Trigonal RhCu2Al3 from first principles

The starting structure is a calculated one from the Alexandria database (agm003434169).

Structure relaxed by r2SCAN in our DFT code. Relaxed separately: the hybrid HSE06 (our DFT code).

Computing times, on virtual CPUs of a shared AMD EPYC server
Method | k-points | One run
r2SCAN (our DFT code) | 11×11×7 | 33 s on 1 CPU
mBEEF (VASP) | 11×11×7 | not given
r2SCAN+SOC (our DFT code) | 11×11×7 | 53 s on 1 CPU
HSE03+SOC (our DFT code) | 9×9×6 | 72 s on 16 CPUs
HSE06 (our DFT code) | 9×9×6 | 32 s on 4 CPUs
One run is the wall time to compute the 6-atom cell from scratch, at fixed geometry with those k-points, plus any analysis of its bands, orbitals and charges, which differs between methods.

The plasma energy is the unscreened one, from the bands' slopes on the Fermi surface, which was sampled on a fine grid of its own, and not on the k-mesh. It is not the plasmon's energy, which is shifted by transitions between bands. Among metals that have been measured, Drude fits to optical data mostly come within 10% of such values for simple and noble metals. They are up to about 40% lower for transition metals and their compounds, and lower still for strongly correlated ones. The mean over directions is a root mean square. The resistivity is only the part that phonons cause in a perfect, ordered crystal, by the Boltzmann equation with harmonic phonons and no thermal expansion. In tests, half of 74 compounds measured 1.1 to 2 times r2SCAN's value, or 1.2 to 2.1 times PBEsol's, in part from their defects. A quarter measured more, carbides often several times as much, and a few about a third less than was computed. The mean over directions is the inverse of the mean conductivity, and is near a polycrystal's value. HSE06 tends to make a metal's bands too wide and its moments too large, so a GGA is often nearer to measurement.

data_RhCu2Al3
_symmetry_space_group_name_H-M 'P-3m1'
_symmetry_Int_Tables_number 164
_cell_length_a 4.185
_cell_length_b 4.185
_cell_length_c 5.159
_cell_angle_alpha 90
_cell_angle_beta 90
_cell_angle_gamma 120
loop_
_atom_site_label
_atom_site_fract_x
_atom_site_fract_y
_atom_site_fract_z
Al1 0 0 0.5
Al2 0.6667 0.3333 0.1717
Cu1 0.3333 0.6667 0.3216
Rh1 0 0 0

At 0 K, r2SCAN finds no imaginary vibration in a supercell of 192 atoms.

Property | r2SCAN | HSE06
Formation energy (eV/atom) | −0.562 | −0.620
Volume per atom (Å³) | 13.04 | 13.18
Resistivity from phonons at 300 K (mean over directions), in μΩ cm | 7.9 | n/a
Drude plasma energy (mean over directions), in eV | 6.14 | n/a

It has no band gap in r2SCAN. It has none in HSE03+SOC or HSE06 either.